Computed properties of Cu7PdAl4 (Pm)

Cu7PdAl4 was modelled from Pd2Al (Pnma) by replacing 87.5% of the Pd by Cu in an ordered pattern.

How was it computed?
r2SCAN: meta-GGA DFT (VASP), gave the structure
PET-OMat-S: machine-learned potential, relaxed for itself

Computing times, on virtual CPUs of a shared Intel Xeon server
Method | k-points | One run
r2SCAN (VASP) | 6×7×4 | not given
r2SCAN (GPAW) | 6×7×4 | 3.8 min on 8 CPUs
PET-OMat-S | n/a | under 1 s on 1 CPU
One run is the wall time to compute the 12-atom cell from scratch, at fixed geometry with those k-points, plus any analysis of its bands, orbitals and charges, which differs between methods.

The density of states is a broadened average over interpolated bands, and can be 20% or more from the value at the Fermi level itself.

What does the calculation predict?
Formation energy (eV/atom): r2SCAN gives −0.293, PET-OMat-S gives −0.282
Volume per atom (Å³): r2SCAN gives 12.66, PET-OMat-S gives 12.98
Bulk modulus (GPa): PET-OMat-S gives 129
Density of states within 0.4 eV of E_F (states/eV per atom): r2SCAN gives 0.26

It has no band gap in r2SCAN. The force field EAM disagrees on the volume per atom, giving 13.98 Å³.

What is known of its stability?
At 0 K, PET-OMat-S finds no imaginary vibration in a supercell of 48 atoms.

Where are the atoms?
The crystal is monoclinic (Pm). Its primitive cell in extended XYZ format, in Å:
12
Lattice="5.1942 0 0.097 0 3.7679 0 0.1445 0 7.7625" pbc="T T T"
Al 3.418 0.942 3.214
Al 1.902 2.826 4.635
Al 4.565 2.826 7.135
Al 0.79 0.942 0.742
Cu 3.232 0.942 5.836
Cu 2.093 2.826 2.021
Cu 4.693 2.826 1.966
Cu 3.343 0.942 0.671
Cu 2.073 2.826 7.236
Cu 4.514 2.826 4.524
Cu 0.78 0.942 3.246
Pd 0.629 0.942 5.929